NiZn3Fe8O16 (Pmm2)

The starting structure is that of CoZn3Fe8O16 (P-4m2), with Co replaced by Ni.

VASP relaxed the atoms and the lattice in PBE+U, with PBE PAW potentials (O, Fe_pv, Ni_pv, Zn), a 520 eV cutoff, Gaussian smearing of 0.05 eV, U = 5.3 eV on Fe d, U = 6.2 eV on Ni d and 4×4×3 k-points along the computed cell's own vectors. r2SCAN was run once at that geometry, with no U, from the same starting spins. The spins are collinear and spin–orbit coupling is left out, so no moment has an orbital part. An atom's moment is the part within a sphere round it, so the atoms' moments needn't add up to the cell's. In a test, such moments on V to Ni lay typically 0.2 to 0.4 μB from measured ordered moments. In a test, a search of spin orders like the one below ended with antiparallel spins for three in four known antiferromagnets, and with parallel ones for seven in eight ferromagnets.

Computing times, on virtual CPUs of a shared server
Method | k-points | Work | Runs | Total CPU time
PBE+U (VASP) | 4×4×3 | 1 cell of 28 atoms, relaxed | 14 | 10 h
r2SCAN (VASP) | 4×4×3 | 1 cell of 28 atoms, fixed geometry | 1 | 1.8 h
A total includes any relaxation, mostly from another method's geometry, and further runs for band edges, spin states, other properties or references, whose cells and meshes can differ.

The relaxed crystal lies within 0.1 Å of the higher symmetry P-4m2. In a test of crystals so near a higher symmetry, about one in twenty had stopped over 1 meV per atom short of its minimum. The PBE+U formation energy is against the pure elements, each relaxed by the same method but with no U on Fe or Ni. It includes the fitted corrections of Wang et al. (2021) that the Materials Project uses: −0.687 eV for each O, −2.256 eV for each Fe and −2.541 eV for each Ni. In a test on known compounds, such values lay typically 0.05 eV per atom from measured enthalpies, and over 0.18 in one case of ten. It doesn't show whether the crystal is stable against other compounds.

Property | Method and value
Net spin moment of the 28-atom cell | PBE+U gives 2.00 μB, r2SCAN gives 2.00 μB
Formation energy | PBE+U gives −1.695 eV/atom
Volume | PBE+U gives 11.10 Å³ per atom

In PBE+U the state given has antiparallel spins that don't cancel, and a gap at the computed k-points. Its spins started with sizes of 5 μB on Fe and 1 μB on Ni. The crystal was first relaxed from a start with parallel spins, and two other patterns of signs were then tried at that geometry. The lower lay 151 meV per atom of Fe or Ni below the first state, so it was relaxed in its turn and is the one given. The first had parallel spins, with a net moment of 42.00 μB for this cell. An order that wasn't tried may lie lower. The relaxation kept the symmetry of the atoms and their starting spins. Any distortions of under 0.02 Å were then averaged out. The crystal started in the space group P-4m2 and ended in Pmm2. That change may belong to this one state at 0 K, and need not be seen in a sample.

The crystal is orthorhombic, Pmm2 (No. 25), with a = 6.021 Å, b = 6.049 Å, c = 8.536 Å. These and the sites are of the conventional cell, and the computed one has 28 atoms.

Element | Site | Position | Spin moment in PBE+U (μB) | Spin moment in r2SCAN (μB)
O | 2f | 0.2719, 1/2, 0.3854 | −0.08 | −0.10
O | 2e | 0.2281, 0, 0.8855 | −0.08 | −0.10
O | 2h | 1/2, 0.2713, 0.6137 | 0.08 | 0.10
O | 2g | 0, 0.2291, 0.1140 | 0.08 | 0.10
O | 2f | 0.2305, 1/2, 0.8652 | −0.06 | −0.04
O | 2e | 0.2711, 0, 0.3642 | −0.08 | −0.10
O | 2g | 0, 0.2721, 0.6360 | 0.08 | 0.11
O | 2h | 1/2, 0.2260, 0.1349 | 0.10 | 0.14
Fe | 2f | 0.2505, 1/2, 0.6252 | 4.29 | 4.11
Fe | 2e | 0.2496, 0, 0.1247 | 4.29 | 4.10
Fe | 2g | 0, 0.2509, 0.8749 | −4.29 | −4.10
Fe | 2h | 1/2, 0.2494, 0.3745 | −4.29 | −4.10
Ni | 1d | 1/2, 1/2, 0.0025 | 1.82 | 1.67
Zn | 1a | 0, 0, 0.5009 | 0.00 | 0.00
Zn | 1b | 0, 1/2, 0.2502 | 0.00 | 0.00
Zn | 1c | 1/2, 0, 0.7500 | 0.00 | 0.00